Computed properties of Co9Ag (Amm2)

Co9Ag was derived from Co9Cu (Amm2; itself made from Co by substitution) by replacing Cu by Ag.

The DFT code relaxed the cell in PBE, with the DFT code's soft PAW datasets, plane waves to 420 eV, Gaussian smearing of 0.1 eV. That geometry also served for r2SCAN+rVV10. A copy was also relaxed with the machine-learned potential PET-OMat-S.

Computing times, on virtual CPUs of a shared Intel Xeon (Granite Rapids) server
Method | k-points | One run
PBE | 9×9×9 | 1.8 min on 16 CPUs
r2SCAN+rVV10 | 9×9×9 | 3.5 min on 16 CPUs
PET-OMat-S | n/a | under 1 s on 1 CPU
One run is the wall time to compute the 10-atom cell from scratch, at fixed geometry with those k-points, plus any analysis of its bands, orbitals and charges, which differs between methods.

The density of states is a broadened average over interpolated bands, and can be 20% or more from the value at the Fermi level itself. The spins were started parallel, and another order may lie lower.

Property | Method and value
Formation energy (eV/atom) | PBE gives 0.139, PET-OMat-S gives 0.139
Spin moment per atom (μB) | PBE gives 1.48, r2SCAN+rVV10 gives 1.63
Volume per atom (Å³) | PBE gives 11.57, PET-OMat-S gives 11.54
Bulk modulus (GPa) | PET-OMat-S gives 162
Density of states at E_F (states/eV per atom) | PBE gives 0.80, r2SCAN+rVV10 gives 0.72

It has no band gap in PBE, and the states at the Fermi level are mainly Co d.

At 0 K, PET-OMat-S finds no imaginary vibration in a supercell of 80 atoms. In PBE it is unstable against its elements.

data_Co9Ag
_symmetry_space_group_name_H-M 'Amm2'
_symmetry_Int_Tables_number 38
_cell_length_a 4.083
_cell_length_b 12.862
_cell_length_c 4.407
_cell_angle_alpha 90
_cell_angle_beta 90
_cell_angle_gamma 90
loop_
_atom_site_label
_atom_site_fract_x
_atom_site_fract_y
_atom_site_fract_z
Co1 0.5 0.1101 0.1572
Co2 0 0.2048 0.3299
Co3 0.5 0.3003 0.1589
Co4 0 0.3926 0.3347
Co5 0.5 0 0.7042
Ag1 0 0 0.3345